Relaxed structures: WMoTe4

Biaxial strain was applied to a sheet of WMoTe4 in its plane. Positive strain is tensile. Only the atoms relaxed in the strained cells.

A sheet of WMoTe4, relaxed in PW91 (GPAW):
6
Lattice="6.1574 0 0 0 3.5542 0 0 0 16.6402" pbc="T T F"
Te 4.111 0 6.514
Te 1.026 1.777 6.516
W 2.06 0 8.32
Mo 5.13 1.777 8.32
Te 4.111 0 10.127
Te 1.026 1.777 10.125

A sheet of WMoTe4, -0.8% biaxial strain in its plane, relaxed in r2SCAN (VASP):
6
Lattice="6.1207 0 0 0 3.5328 0 0 0 16.6402" pbc="T T F"
Te 4.085 0 6.516
Te 1.021 1.766 6.52
W 2.048 0 8.32
Mo 5.1 1.766 8.32
Te 4.085 0 10.125
Te 1.021 1.766 10.121

A sheet of WMoTe4, -0.8% biaxial strain in its plane, relaxed in PBE (ABINIT):
6
Lattice="6.1333 0 0 0 3.5418 0 0 0 16.6402" pbc="T T F"
Te 4.095 0 6.495
Te 1.022 1.771 6.497
W 2.052 0 8.32
Mo 5.11 1.771 8.32
Te 4.095 0 10.146
Te 1.022 1.771 10.144

A sheet of WMoTe4, -0.8% biaxial strain in its plane, relaxed in PW91 (GPAW):
6
Lattice="6.1083 0 0 0 3.5257 0 0 0 16.6402" pbc="T T F"
Te 4.079 0 6.503
Te 1.017 1.763 6.504
W 2.043 0 8.32
Mo 5.09 1.763 8.32
Te 4.079 0 10.138
Te 1.017 1.763 10.137

A sheet of WMoTe4, +0.8% biaxial strain in its plane, relaxed in r2SCAN (VASP):
6
Lattice="6.2194 0 0 0 3.5898 0 0 0 16.6402" pbc="T T F"
Te 4.15 0 6.537
Te 1.039 1.795 6.541
W 2.082 0 8.32
Mo 5.181 1.795 8.32
Te 4.15 0 10.104
Te 1.039 1.795 10.1

A sheet of WMoTe4, +0.8% biaxial strain in its plane, relaxed in PBE (ABINIT):
6
Lattice="6.2322 0 0 0 3.5989 0 0 0 16.6402" pbc="T T F"
Te 4.16 0 6.517
Te 1.039 1.799 6.519
W 2.085 0 8.32
Mo 5.192 1.799 8.32
Te 4.16 0 10.124
Te 1.039 1.799 10.122

A sheet of WMoTe4, +0.8% biaxial strain in its plane, relaxed in PW91 (GPAW):
6
Lattice="6.2068 0 0 0 3.5826 0 0 0 16.6402" pbc="T T F"
Te 4.143 0 6.525
Te 1.035 1.791 6.526
W 2.076 0 8.32
Mo 5.172 1.791 8.32
Te 4.143 0 10.116
Te 1.035 1.791 10.115

A sheet of WMoTe4, +1.6% biaxial strain in its plane, relaxed in r2SCAN (VASP):
6
Lattice="6.2688 0 0 0 3.6183 0 0 0 16.6402" pbc="T T F"
Te 4.182 0 6.547
Te 1.048 1.809 6.551
W 2.098 0 8.32
Mo 5.222 1.809 8.32
Te 4.182 0 10.094
Te 1.048 1.809 10.09

A sheet of WMoTe4, +1.6% biaxial strain in its plane, relaxed in PBE (ABINIT):
6
Lattice="6.2817 0 0 0 3.6275 0 0 0 16.6402" pbc="T T F"
Te 4.192 0 6.528
Te 1.048 1.814 6.529
W 2.101 0 8.32
Mo 5.235 1.814 8.32
Te 4.192 0 10.113
Te 1.048 1.814 10.112

A sheet of WMoTe4, +1.6% biaxial strain in its plane, relaxed in PW91 (GPAW):
6
Lattice="6.2561 0 0 0 3.611 0 0 0 16.6402" pbc="T T F"
Te 4.175 0 6.535
Te 1.044 1.806 6.536
W 2.093 0 8.32
Mo 5.213 1.806 8.32
Te 4.175 0 10.106
Te 1.044 1.806 10.105
